Relaxed structures: Hf5Ga3

Biaxial strain was applied to Hf5Ga3 in the (0001) plane. Positive strain is tensile. The atoms and the rest of the lattice relaxed, so that the only stress is the imposed one.

Hf5Ga3 (P63/mcm), relaxed in optB86b-vdW (VASP):
{"group": "P6_3/mcm", "cell": {"a": 7.945, "c": 5.643}, "sites": [["Ga", "6g", 0, 0.3932, 0.75], ["Hf", "4d", "1/3", "2/3", 0], ["Hf", "6g", 0, 0.241, 0.25]]}

Hf5Ga3 (P63/mcm), -0.8% biaxial strain in the (0001) plane, relaxed in r2SCAN (VASP):
{"group": "P6_3/mcm", "cell": {"a": 7.879, "c": 5.702}, "sites": [["Ga", "6g", 0, 0.3933, 0.75], ["Hf", "4d", "1/3", "2/3", 0], ["Hf", "6g", 0, 0.2427, 0.25]]}

Hf5Ga3 (P63/mcm), -0.8% biaxial strain in the (0001) plane, relaxed in PBEsol (GPAW):
{"group": "P6_3/mcm", "cell": {"a": 7.875, "c": 5.661}, "sites": [["Ga", "6g", 0, 0.3948, 0.75], ["Hf", "4d", "1/3", "2/3", 0], ["Hf", "6g", 0, 0.2405, 0.25]]}

Hf5Ga3 (P63/mcm), +0.8% biaxial strain in the (0001) plane, relaxed in r2SCAN (VASP):
{"group": "P6_3/mcm", "cell": {"a": 8.006, "c": 5.648}, "sites": [["Ga", "6g", 0, 0.3918, 0.75], ["Hf", "4d", "1/3", "2/3", 0], ["Hf", "6g", 0, 0.2429, 0.25]]}

Hf5Ga3 (P63/mcm), +0.8% biaxial strain in the (0001) plane, relaxed in PBEsol (GPAW):
{"group": "P6_3/mcm", "cell": {"a": 8.002, "c": 5.601}, "sites": [["Ga", "6g", 0, 0.3931, 0.75], ["Hf", "4d", "1/3", "2/3", 0], ["Hf", "6g", 0, 0.2408, 0.25]]}

Hf5Ga3 (P63/mcm), +1.6% biaxial strain in the (0001) plane, relaxed in r2SCAN (VASP):
{"group": "P6_3/mcm", "cell": {"a": 8.069, "c": 5.622}, "sites": [["Ga", "6g", 0, 0.391, 0.75], ["Hf", "4d", "1/3", "2/3", 0], ["Hf", "6g", 0, 0.2429, 0.25]]}

Hf5Ga3 (P63/mcm), +1.6% biaxial strain in the (0001) plane, relaxed in PBEsol (GPAW):
{"group": "P6_3/mcm", "cell": {"a": 8.066, "c": 5.571}, "sites": [["Ga", "6g", 0, 0.3922, 0.75], ["Hf", "4d", "1/3", "2/3", 0], ["Hf", "6g", 0, 0.2409, 0.25]]}

Hf5Ga3 (P63/mcm), +1.6% biaxial strain in the (0001) plane, relaxed in optB86b-vdW (VASP):
{"group": "P6_3/mcm", "cell": {"a": 8.072, "c": 5.591}, "sites": [["Ga", "6g", 0, 0.3916, 0.75], ["Hf", "4d", "1/3", "2/3", 0], ["Hf", "6g", 0, 0.241, 0.25]]}

Hf5Ga3 (P63/mcm), +1.6% biaxial strain in the (0001) plane, other dimensions held, relaxed in r2SCAN (VASP):
{"group": "P6_3/mcm", "cell": {"a": 8.069, "c": 5.675}, "sites": [["Ga", "6g", 0, 0.3912, 0.75], ["Hf", "4d", "1/3", "2/3", 0], ["Hf", "6g", 0, 0.2433, 0.25]]}

Hf5Ga3 (P63/mcm), +1.6% biaxial strain in the (0001) plane, other dimensions held, relaxed in PBEsol (GPAW):
{"group": "P6_3/mcm", "cell": {"a": 8.066, "c": 5.631}, "sites": [["Ga", "6g", 0, 0.3924, 0.75], ["Hf", "4d", "1/3", "2/3", 0], ["Hf", "6g", 0, 0.2414, 0.25]]}
